Computed properties of Ru2Co2Ni (P2/m)

This crystal was derived from Ru2Co3 (R-3m; itself made from Co by substitution) by replacing 33.3% of the Co by Ni in an ordered pattern.

The geometry is from PBEsol (420 eV cutoff) under symmetry constraints. Values from the machine-learned potential MACE-MPA-0 and r2SCAN follow a separate relaxation.

Computing times, on virtual CPUs of a shared AMD EPYC server
Method | k-points | One run
PBEsol | 12×7×3 | 97 s on 1 CPU
r2SCAN | 12×7×3 | 67 s on 2 CPUs
HSEsol | 11×7×3 | 1.7 min on 12 CPUs
MACE-MPA-0 | n/a | under 1 s on 1 CPU
PBEsol+DMFT (w2dynamics) | 14×8×4 | not given
One run is the wall time to compute the 10-atom cell from scratch, at fixed geometry with those k-points, plus any analysis of its bands, orbitals and charges, which differs between methods. DMFT's k-points and times are for primitive cells, which can have fewer atoms, and one run covers its bands and all the iterations of its loop.

The density of states is a broadened average over interpolated bands, and can be 20% or more from the value at the Fermi level itself. Bulk Ru2Co2Ni was computed with parallel spins. At its relaxed geometry under PBEsol, the lower of two antiparallel starts ends within 15 meV per magnetic atom, so the true order is left open.

The crystal is monoclinic (P2/m). Its primitive cell in extended XYZ format, in Å:
10
Lattice="1.2908 -2.2358 0 3.8808 2.2406 0.0036 1.3006 0.7509 10.2352" pbc="T T T"
Ni 2.592 1.496 8.294
Ni 2.59 1.495 1.945
Co 5.174 1.496 8.313
Co 0 0 0
Co 2.586 0.002 0.002
Co 1.299 -0.741 1.926
Ru 3.884 0.752 4.052
Ru 1.296 0.748 4.038
Ru 2.588 0.004 6.186
Ru 3.886 2.243 6.201

Formation energy (eV/atom): PBEsol gives 0.157, MACE-MPA-0 gives 0.155
Spin moment per atom (μB): PBEsol gives 0.74, r2SCAN gives 0.95
Volume per atom (Å³): PBEsol gives 11.84, MACE-MPA-0 gives 12.42
Bulk modulus (GPa): PBEsol gives 261, MACE-MPA-0 gives 235
Density of states within 0.4 eV of E_F (states/eV per atom): PBEsol gives 1.25, r2SCAN gives 1.08
Shear modulus (GPa): PBEsol gives 129, MACE-MPA-0 gives 129

It has no band gap in PBEsol, and the states at the Fermi level are mainly Co d and Ru d. Dynamical mean-field theory (PBEsol+DMFT in w2dynamics; U = 7.3 eV and J = 0.88 eV on Co d; U = 8.5 eV and J = 0.93 eV on Ni d; U = 4.7 eV and J = 0.62 eV on Ru d) describes the paramagnet at 600 K. Such results depend on U and J. The paramagnet is a metal whose quasiparticles are damped, so its mass enhancement is rough. It has a mass enhancement of 2.3 and unscreened d moments of up to 1.1 μB.

At 0 K, PBEsol finds no imaginary vibration at the zone centre. In PBEsol it is unstable against its elements.